Monoclinic Ca4Sn2Te7Se from first principles

Ca4Sn2Te7Se was modelled from Ca2SnS4 (Pbam) by replacing 12.5% of the S by Se in an ordered pattern, then replacing S by Te.

Method
r2SCAN: meta-GGA DFT (our DFT code), gave the structure
PBEsol: plane-wave DFT (our DFT code), relaxed for itself
LDA: plane-wave DFT (VASP), relaxed for itself

Computing times, on virtual CPUs of a shared AMD EPYC server
Method | k-points | One run
r2SCAN (our DFT code) | 4×3×7 | 2.1 min on 2 CPUs
PBEsol (our DFT code) | 4×3×7 | 2.4 min on 1 CPU
LDA (VASP) | 4×3×7 | not given
SCAN+rVV10 (VASP) | 4×3×7 | not given
r2SCAN+SOC (our DFT code) | 4×3×7 | 3.7 min on 8 CPUs
HSE06 (our DFT code) | 4×3×7 | 3.8 min on 8 CPUs
One run is the wall time to compute the 14-atom cell from scratch, at fixed geometry with those k-points, plus any analysis of its bands, orbitals and charges, which differs between methods.

The density of states is a broadened average over interpolated bands, and can be 20% or more from the value at the Fermi level itself.

Properties
Property | Method and value
Formation energy (eV/atom) | r2SCAN gives −1.108, PBEsol gives −0.956, LDA gives −0.984
Volume per atom (Å³) | r2SCAN gives 32.24, PBEsol gives 30.86, LDA gives 29.97
Density of states within 0.4 eV of E_F (states/eV per atom) | r2SCAN gives 0.35, PBEsol gives 0.36, LDA gives 0.36
Highest phonon at Γ (cm⁻¹) | r2SCAN gives 198, PBEsol gives 191

It has no band gap in r2SCAN, and the states at the Fermi level are mainly Te p. With 5×4×9 k-points in place of 4×3×7, r2SCAN gives a density of states within 0.4 eV of E_F of 0.40 states/eV per atom. The machine-learned potential MACE-MPA-0 has no result, as it relaxes the crystal to another structure.

Stability
At 0 K, r2SCAN finds no imaginary vibration at the zone centre.

Structure
Monoclinic, Pm (No. 6), with a = 8.000 Å, b = 4.453 Å, c = 12.670 Å, β = 90.3°
Se 1a (0.765, 0, 0.0517)
Te 1a (0.231, 0, 0.9461), 1a (0.260, 0, 0.4490), 1a (0.747, 0, 0.5479), 1b (0.866, 1/2, 0.7924), 1b (0.129, 1/2, 0.2090), 1b (0.378, 1/2, 0.7124), 1b (0.625, 1/2, 0.2865)
Ca 1a (0.901, 0, 0.3080), 1a (0.100, 0, 0.6891), 1a (0.415, 0, 0.1721), 1a (0.595, 0, 0.8321)
Sn 1b (0.985, 1/2, 0.0038), 1b (0.502, 1/2, 0.4999)